Relaxed structures: WGeSiO6

A uniaxial stress strained WGeSiO6 along [001]. Positive strain is tensile. Indices refer to the conventional cell of the ordered crystal (P2). The atoms and the rest of the lattice relaxed, so that the only stress is the imposed one.

WGeSiO6 (P2), -1.5% uniaxial strain along [001], relaxed in PBE (VASP):
{"group": "P2", "cell": {"a": 4.677, "b": 6.468, "c": 5.257, "beta": 112.19}, "sites": [["Ge", "1b", 0, 0.685, 0.5], ["O", "2e", 0.1944, 0.841, 0.3425], ["O", "2e", 0.2862, 0.5315, 0.7405], ["O", "2e", 0.4317, 0.1268, 0.7278], ["Si", "1d", 0.5, 0.9846, 0.5], ["W", "1c", 0.5, 0.3317, 0]]}

WGeSiO6 (P2), +1.5% uniaxial strain along [001], relaxed in PBE (VASP):
{"group": "P2", "cell": {"a": 4.698, "b": 6.435, "c": 5.419, "beta": 114.76}, "sites": [["Ge", "1b", 0, 0.6859, 0.5], ["O", "2e", 0.1859, 0.8429, 0.3454], ["O", "2e", 0.2974, 0.531, 0.7374], ["O", "2e", 0.4492, 0.1263, 0.7311], ["Si", "1d", 0.5, 0.9863, 0.5], ["W", "1c", 0.5, 0.3275, 0]]}

WGeSiO6 (P2), +3% uniaxial strain along [001], relaxed in PBE (VASP):
{"group": "P2", "cell": {"a": 4.709, "b": 6.412, "c": 5.451, "beta": 114.93}, "sites": [["Ge", "1d", 0.5, 0.3137, 0.5], ["O", "2e", 0.1647, 0.1562, 0.3466], ["O", "2e", 0.2754, 0.874, 0.7328], ["O", "2e", 0.4342, 0.4693, 0.7368], ["Si", "1b", 0, 0.0126, 0.5], ["W", "1c", 0.5, 0.6748, 0]]}

WGeSiO6 (P2), +3% uniaxial strain along [001], other dimensions held, relaxed in PBE (VASP):
{"group": "P2", "cell": {"a": 4.711, "b": 6.453, "c": 5.499, "beta": 114.11}, "sites": [["Ge", "1b", 0, 0.6825, 0.5], ["O", "2e", 0.19, 0.843, 0.3539], ["O", "2e", 0.2923, 0.5296, 0.7411], ["O", "2e", 0.455, 0.1281, 0.7328], ["Si", "1d", 0.5, 0.9886, 0.5], ["W", "1c", 0.5, 0.3275, 0]]}
